Relaxed structures: CrCdSTe

A uniaxial stress strained CrCdSTe along [1-100]. Positive strain is tensile. Indices refer to the conventional cell of the ordered crystal (P3m1). The atoms and the rest of the lattice relaxed, so that the only stress is the imposed one.

CrCdSTe (P3m1), -0.5% uniaxial strain along [1-100], spin-polarized, relaxed in PBEsol (VASP):
{"group": "Cm", "cell": {"a": 6.568, "b": 3.817, "c": 6.717, "beta": 90.11}, "sites": [["Cd", "2a", 0.0004, 0, 0.027], ["Cr", "2a", 0.4998, 0.5, 0.4676], ["S", "2a", 0.3334, 0, 0.2976], ["Te", "2a", 0.1663, 0.5, 0.7078]]}

CrCdSTe (P3m1), +0.5% uniaxial strain along [1-100], spin-polarized, relaxed in PBEsol (VASP):
{"group": "Cm", "cell": {"a": 6.634, "b": 3.806, "c": 6.689, "beta": 90.12}, "sites": [["Cd", "2a", 0.0005, 0, 0.0266], ["Cr", "2a", 0.4998, 0.5, 0.4678], ["S", "2a", 0.1667, 0.5, 0.2974], ["Te", "2a", 0.333, 0, 0.7083]]}

CrCdSTe (P3m1), +1% uniaxial strain along [1-100], spin-polarized, relaxed in PBEsol (VASP):
{"group": "Cm", "cell": {"a": 6.667, "b": 3.8, "c": 6.675, "beta": 90.26}, "sites": [["Cd", "2a", 0.0011, 0, 0.0263], ["Cr", "2a", 0.4995, 0.5, 0.4678], ["S", "2a", 0.1666, 0.5, 0.2974], ["Te", "2a", 0.3328, 0, 0.7085]]}

CrCdSTe (P3m1), +1% uniaxial strain along [1-100], other dimensions held, spin-polarized, relaxed in PBEsol (VASP):
{"group": "Cm", "cell": {"a": 6.667, "b": 3.811, "c": 6.703, "beta": 90.0}, "sites": [["Cd", "2a", 0.0005, 0, 0.9735], ["Cr", "2a", 0.4999, 0.5, 0.5321], ["S", "2a", 0.1671, 0.5, 0.7024], ["Te", "2a", 0.3325, 0, 0.292]]}
